LaCuAuGaGe (Imm2)

This crystal was modelled from LaCuAuGe2 (I-4m2) by making a 1 + 1 superlattice of Ge and Ga (001) planes.

r2SCAN: meta-GGA DFT (our DFT code), gave the structure
HSE06: hybrid DFT (our DFT code), relaxed for itself
PBEsol: plane-wave DFT (our DFT code), relaxed for itself
PET-MAD-S 1.6: machine-learned potential, relaxed for itself

Computing times, on virtual CPUs of a shared AMD EPYC server
Method | k-points | One run
r2SCAN (our DFT code) | 9×9×9 | 88 s on 1 CPU
r2SCAN (VASP) | 9×9×9 | not given
PBEsol (our DFT code) | 9×9×9 | 50 s on 1 CPU
MS2 (GPAW) | 9×9×9 | not given
HSE06 (our DFT code) | 9×9×9 | 58 s on 8 CPUs
PET-MAD-S 1.6 | n/a | under 1 s on 1 CPU
One run is the wall time to compute the 5-atom cell from scratch, at fixed geometry with those k-points, plus any analysis of its bands, orbitals and charges, which differs between methods.

HSE06 tends to make a metal's bands too wide and its moments too large, so a GGA is often nearer to measurement. The density of states is a broadened average over interpolated bands, and can be 20% or more from the value at the Fermi level itself.

{"space_group": "Imm2 (No. 44)", "abc_angstrom": [4.339, 4.341, 10.399], "angles": [90, 90, 90], "sites": [["Cu", "2b", 0.5, 0, 0.2517], ["Ga", "2a", 0, 0, 0.622], ["Ge", "2a", 0, 0, 0.3807], ["La", "2a", 0, 0, 0.9984], ["Au", "2b", 0, 0.5, 0.2473]]}

Property | r2SCAN | HSE06 | PBEsol | PET-MAD-S 1.6
Formation energy (eV/atom) | −0.632 | −0.655 | −0.611 | −0.622
Volume per atom (Å³) | 19.59 | 19.72 | 19.06 | 19.31
Bulk modulus (GPa) | n/a | n/a | 103 | 90
Density of states within 0.4 eV of E_F (states/eV per atom) | 0.35 | 0.30 | 0.37 | n/a
Shear modulus (GPa) | n/a | n/a | 42 | 39
Debye temperature from elasticity (K) | n/a | n/a | 263 | 255

It has no band gap in r2SCAN. It has none in HSE06 either.

At 0 K, PBEsol finds no imaginary vibration at the zone centre.